Relaxed structures: HfZrTiSe6

Biaxial strain was applied to HfZrTiSe6 in the (0001) plane. Positive strain is tensile. The atoms and the rest of the lattice relaxed, so that the only stress is the imposed one.

HfZrTiSe6 (P312), +0.5% biaxial strain in the (0001) plane, relaxed in HSE06+D3 (VASP):
{"group": "P312", "cell": {"a": 6.414, "c": 6.257}, "sites": [["Hf", "1c", "1/3", "2/3", 0], ["Se", "6l", 0.0028, 0.3229, 0.2454], ["Ti", "1a", 0, 0, 0], ["Zr", "1e", "2/3", "1/3", 0]]}

HfZrTiSe6 (P312), +0.5% biaxial strain in the (0001) plane, relaxed in rev-vdW-DF2 (VASP):
{"group": "P312", "cell": {"a": 6.405, "c": 6.08}, "sites": [["Hf", "1c", "1/3", "2/3", 0], ["Se", "6l", 0.0028, 0.324, 0.2576], ["Ti", "1a", 0, 0, 0], ["Zr", "1e", "2/3", "1/3", 0]]}

HfZrTiSe6 (P312), +0.5% biaxial strain in the (0001) plane, relaxed in r2SCAN+D3(BJ) (VASP):
{"group": "P312", "cell": {"a": 6.436, "c": 6.115}, "sites": [["Hf", "1c", "1/3", "2/3", 0], ["Se", "6l", 0.0033, 0.3243, 0.2513], ["Ti", "1a", 0, 0, 0], ["Zr", "1e", "2/3", "1/3", 0]]}

HfZrTiSe6 (P312), +1% biaxial strain in the (0001) plane, relaxed in HSE06+D3 (VASP):
{"group": "P312", "cell": {"a": 6.446, "c": 6.246}, "sites": [["Hf", "1c", "1/3", "2/3", 0], ["Se", "6l", 0.0028, 0.323, 0.2446], ["Ti", "1a", 0, 0, 0], ["Zr", "1e", "2/3", "1/3", 0]]}

HfZrTiSe6 (P312), +1% biaxial strain in the (0001) plane, relaxed in rev-vdW-DF2 (VASP):
{"group": "P312", "cell": {"a": 6.436, "c": 6.063}, "sites": [["Hf", "1c", "1/3", "2/3", 0], ["Se", "6l", 0.0028, 0.324, 0.2569], ["Ti", "1a", 0, 0, 0], ["Zr", "1e", "2/3", "1/3", 0]]}

HfZrTiSe6 (P312), +1% biaxial strain in the (0001) plane, relaxed in r2SCAN+D3(BJ) (VASP):
{"group": "P312", "cell": {"a": 6.468, "c": 6.101}, "sites": [["Hf", "1c", "1/3", "2/3", 0], ["Se", "6l", 0.0033, 0.3243, 0.2506], ["Ti", "1a", 0, 0, 0], ["Zr", "1e", "2/3", "1/3", 0]]}

HfZrTiSe6 (P312), +1.5% biaxial strain in the (0001) plane, relaxed in HSE06+D3 (VASP):
{"group": "P312", "cell": {"a": 6.477, "c": 6.233}, "sites": [["Hf", "1c", "1/3", "2/3", 0], ["Se", "6l", 0.0028, 0.323, 0.2438], ["Ti", "1a", 0, 0, 0], ["Zr", "1e", "2/3", "1/3", 0]]}

HfZrTiSe6 (P312), +1.5% biaxial strain in the (0001) plane, relaxed in rev-vdW-DF2 (VASP):
{"group": "P312", "cell": {"a": 6.468, "c": 6.046}, "sites": [["Hf", "1c", "1/3", "2/3", 0], ["Se", "6l", 0.0028, 0.324, 0.2562], ["Ti", "1a", 0, 0, 0], ["Zr", "1e", "2/3", "1/3", 0]]}

HfZrTiSe6 (P312), +1.5% biaxial strain in the (0001) plane, relaxed in r2SCAN+D3(BJ) (VASP):
{"group": "P312", "cell": {"a": 6.5, "c": 6.085}, "sites": [["Hf", "1c", "1/3", "2/3", 0], ["Se", "6l", 0.0033, 0.3244, 0.2499], ["Ti", "1a", 0, 0, 0], ["Zr", "1e", "2/3", "1/3", 0]]}

HfZrTiSe6 (P312), +1.5% biaxial strain in the (0001) plane, other dimensions held, relaxed in HSE06+D3 (VASP):
{"group": "P312", "cell": {"a": 6.477, "c": 6.272}, "sites": [["Hf", "1c", "1/3", "2/3", 0], ["Se", "6l", 0.0029, 0.323, 0.2424], ["Ti", "1a", 0, 0, 0], ["Zr", "1e", "2/3", "1/3", 0]]}

HfZrTiSe6 (P312), +1.5% biaxial strain in the (0001) plane, other dimensions held, relaxed in rev-vdW-DF2 (VASP):
{"group": "P312", "cell": {"a": 6.468, "c": 6.098}, "sites": [["Hf", "1c", "1/3", "2/3", 0], ["Se", "6l", 0.0028, 0.324, 0.2544], ["Ti", "1a", 0, 0, 0], ["Zr", "1e", "2/3", "1/3", 0]]}

HfZrTiSe6 (P312), +1.5% biaxial strain in the (0001) plane, other dimensions held, relaxed in r2SCAN+D3(BJ) (VASP):
{"group": "P312", "cell": {"a": 6.5, "c": 6.13}, "sites": [["Hf", "1c", "1/3", "2/3", 0], ["Se", "6l", 0.0034, 0.3244, 0.2483], ["Ti", "1a", 0, 0, 0], ["Zr", "1e", "2/3", "1/3", 0]]}
